Relaxed structures: Si

The amount of Al in Si was varied, by putting it in place of one Si atom in cells of 54, 32 and 16 atoms. In each cell the atoms and the lattice relaxed.

Al substituting for Si in Si (Fd-3m), 1.85% Al, relaxed in PBEsol (GPAW):
{"group": "F-43m", "cell": {"a": 16.352}, "sites": [["Al", "4d", 0.25, 0.25, 0.75], ["Si", "4b", 0, 0, 0.5], ["Si", "16e", 0.0833, 0.0833, 0.0833], ["Si", "16e", 0.0834, 0.0834, 0.4166], ["Si", "16e", 0.1647, 0.1647, 0.8353], ["Si", "16e", 0.1667, 0.1667, 0.1667], ["Si", "24f", 0, 0, 0.167], ["Si", "24g", 0.0832, 0.25, 0.25], ["Si", "48h", 0.0003, 0.1667, 0.6667], ["Si", "48h", 0.0831, 0.0831, 0.7505]]}

Al substituting for Si in Si (Fd-3m), 3.12% Al, relaxed in PBEsol (GPAW):
{"group": "I-43m", "cell": {"a": 10.909}, "sites": [["Al", "2a", 0, 0, 0], ["Si", "6b", 0, 0, 0.5], ["Si", "8c", 0.1284, 0.1284, 0.1284], ["Si", "24g", 0.001, 0.2511, 0.2511], ["Si", "24g", 0.1241, 0.1241, 0.6254]]}

Al substituting for Si in Si (Fd-3m), 6.25% Al, relaxed in PBEsol (GPAW):
{"group": "F-43m", "cell": {"a": 10.941}, "sites": [["Al", "4d", 0.25, 0.25, 0.75], ["Si", "4c", 0.25, 0.25, 0.25], ["Si", "16e", 0.1227, 0.1227, 0.8773], ["Si", "16e", 0.125, 0.125, 0.375], ["Si", "24f", 0, 0, 0.2491]]}
